Computed properties of Nb2Ru4CoAl3 (Amm2)

The starting structure is that of RuAl (Pm-3m), with 2/5 of the Al replaced by Nb and 1/5 of the Ru replaced by Co in one ordered arrangement.

How was it computed?
The geometry is from PBEsol (GPAW, 650 eV cutoff) under symmetry constraints. Values from the machine-learned potential MACE-MPA-0 and LAK (VASP) follow a separate relaxation.

Computing times, on virtual CPUs of a shared server
Method | k-points | One run
PBEsol (GPAW) | 11×8×8 | 7.3 min on 8 CPUs
LAK (VASP) | 11×8×8 | not given
MACE-MPA-0 | n/a | under 1 s on 1 CPU
One run is the wall time to compute the 10-atom cell from scratch, at fixed geometry with those k-points, plus any analysis of its bands, orbitals and charges, which differs between methods.

The density of states is a broadened average over interpolated bands, and can be 20% or more from the value at the Fermi level itself. The properties listed below are for a state with no moment on Co.

Where are the atoms?
The crystal is orthorhombic (Amm2). Its primitive cell in fractional coordinates:
a, b, c = 3.078, 4.273, 10.797 Å; α, β, γ = 101.41°, 90°, 90°
Al 0 0.005 0.0099
Al 0 0.1955 0.391
Al 0 0.6032 0.2065
Co 0.5 0.7003 0.4006
Nb 0 0.4059 0.8117
Nb 0 0.7913 0.5827
Ru 0.5 0.8978 0.7957
Ru 0.5 0.2973 0.5945
Ru 0.5 0.1018 0.2036
Ru 0.5 0.5019 0.0038

What does the calculation predict?
Property | Method and value
Formation energy (eV/atom) | PBEsol gives −0.513, MACE-MPA-0 gives −0.502
Volume per atom (Å³) | PBEsol gives 13.92, MACE-MPA-0 gives 14.36, LAK gives 14.65
Bulk modulus (GPa) | MACE-MPA-0 gives 217
Density of states at E_F (states/eV per atom) | PBEsol gives 0.25, LAK gives 0.21

It has no band gap in PBEsol, and the states at the Fermi level are mainly Ru d and Nb d.

What is known of its stability?
At 0 K, MACE-MPA-0 finds no imaginary vibration in a supercell of 80 atoms.